Relaxed structures: HfZr2TiSe8

In HfZr2TiSe8 at 4 GPa, every Ti atom was replaced by V or Nb. Each began in the structure of HfZr2TiSe8, and the atoms and the lattice relaxed at 4 GPa within its symmetry.

HfZr2VSe8 (R3m), at 4 GPa, spin-polarized, relaxed in PBEsol (Quantum ESPRESSO):
{"group": "R3m", "cell": {"a": 4.838, "c": 34.812}, "sites": [["Hf", "3a", 0, 0, 0.2516], ["Se", "3a", 0, 0, 0.0717], ["Se", "3a", 0, 0, 0.1756], ["Se", "3a", 0, 0, 0.327], ["Se", "3a", 0, 0, 0.4241], ["Se", "3a", 0, 0, 0.5762], ["Se", "3a", 0, 0, 0.6723], ["Se", "3a", 0, 0, 0.8252], ["Se", "3a", 0, 0, 0.9282], ["V", "3a", 0, 0, 0.0001], ["Zr", "3a", 0, 0, 0.4998], ["Zr", "3a", 0, 0, 0.7482]]}

HfZr2NbSe8 (R3m), at 4 GPa, relaxed in PBEsol (Quantum ESPRESSO):
{"group": "R3m", "cell": {"a": 4.848, "c": 34.758}, "sites": [["Hf", "3a", 0, 0, 0.7469], ["Nb", "3a", 0, 0, 0.9986], ["Se", "3a", 0, 0, 0.0737], ["Se", "3a", 0, 0, 0.1761], ["Se", "3a", 0, 0, 0.33], ["Se", "3a", 0, 0, 0.4239], ["Se", "3a", 0, 0, 0.5763], ["Se", "3a", 0, 0, 0.6713], ["Se", "3a", 0, 0, 0.823], ["Se", "3a", 0, 0, 0.925], ["Zr", "3a", 0, 0, 0.2542], ["Zr", "3a", 0, 0, 0.5009]]}
